Rh2Pt (R32)

This crystal was built from Ru2Pt (R32; itself made from Ru by substitution) by replacing Ru by Rh.

We optimised the atoms and lattice with plane-wave PBEsol in GPAW, keeping the symmetry. For comparison we relaxed it with the machine-learned potential MACE-MPA-0.

Computing times, on virtual CPUs of a shared Intel Xeon server
Method | k-points | One run
PBEsol (GPAW) | 9×9×9 | 97 s on 4 CPUs
r2SCAN+rVV10 (VASP) | 9×9×9 | not given
MACE-MPA-0 | n/a | under 1 s on 1 CPU
One run is the wall time to compute the 6-atom cell from scratch, at fixed geometry with those k-points, plus any analysis of its bands, orbitals and charges, which differs between methods.

The density of states is a broadened average over interpolated bands, and can be 20% or more from the value at the Fermi level itself.

The crystal is trigonal (R32). Its primitive cell in POSCAR format:
Rh2Pt
1.0
2.3468 1.3549 4.4607
-2.3468 1.3549 4.4607
0 -2.7099 4.4607
Rh Pt
4 2
Direct
0.5 0.1651 0.8349
0.8349 0.5 0.1651
0 0 0
0.1651 0.8349 0.5
0.3336 0.3336 0.3336
0.6664 0.6664 0.6664

Method | Formation energy (eV/atom) | Volume per atom (Å³) | Bulk modulus (GPa) | Density of states at E_F (states/eV per atom)
PBEsol | 0.061 | 14.18 | n/a | 1.97
MACE-MPA-0 | 0.046 | 14.64 | 232 | n/a

It has no band gap in PBEsol, and the states at the Fermi level are mainly Rh d and Pt d.

A sample of this composition has been made, with a cell that fits Fm-3m (Yusenko et al., 2020).

At 0 K, MACE-MPA-0 finds no imaginary vibration in a supercell of 48 atoms. In PBEsol it is unstable against its elements.